Relaxed structures: CuClI

The Cl and I atoms of CuClI were arranged in different patterns on the sites that they share. All patterns used one cell of 12 atoms with 8 of these sites, and the atoms and the lattice relaxed.

CuClI (P-1), P-1 order with 54% unlike pairs, relaxed in PBEsol (GPAW):
{"group": "P-1", "cell": {"a": 4.103, "b": 6.443, "c": 6.609, "alpha": 64.9, "beta": 76.11, "gamma": 81.31}, "sites": [["Cl", "2i", 0.1007, 0.4731, 0.2267], ["Cu", "2i", 0.229, 0.265, 0.0061], ["I", "2i", 0.4255, 0.0537, 0.7335]]}

CuClI (P-1), P-1 order with 62% unlike pairs, relaxed in PBEsol (GPAW):
{"group": "P-1", "cell": {"a": 6.45, "b": 7.036, "c": 8.11, "alpha": 64.84, "beta": 83.24, "gamma": 78.52}, "sites": [["Cl", "2i", 0.1654, 0.5087, 0.6589], ["Cl", "2i", 0.2006, 0.0175, 0.1367], ["Cu", "2i", 0.008, 0.7605, 0.2382], ["Cu", "2i", 0.0398, 0.2283, 0.2775], ["I", "2i", 0.264, 0.0168, 0.611], ["I", "2i", 0.2943, 0.5213, 0.1119]]}

CuClI (P1), P1 order with 62% unlike pairs, relaxed in PBEsol (GPAW):
12
Lattice="2.5543 -7.3465 3.3954 0.511 5.7597 2.7362 -5.0927 -1.4929 6.1779" pbc="T T T"
Cu -1.274 -0.373 1.545
Cl 0.141 0.433 3.032
I 1.413 -5.541 3.438
Cu 0.261 -1.167 4.609
Cu -3.818 -1.121 4.633
I -0.895 3.208 5.783
Cl 0.377 -2.766 6.189
Cl -3.702 -2.719 6.212
I -2.155 0.266 6.197
Cu -2.287 -1.913 7.699
I -2.42 -4.091 9.202
Cl -0.872 -1.107 9.187
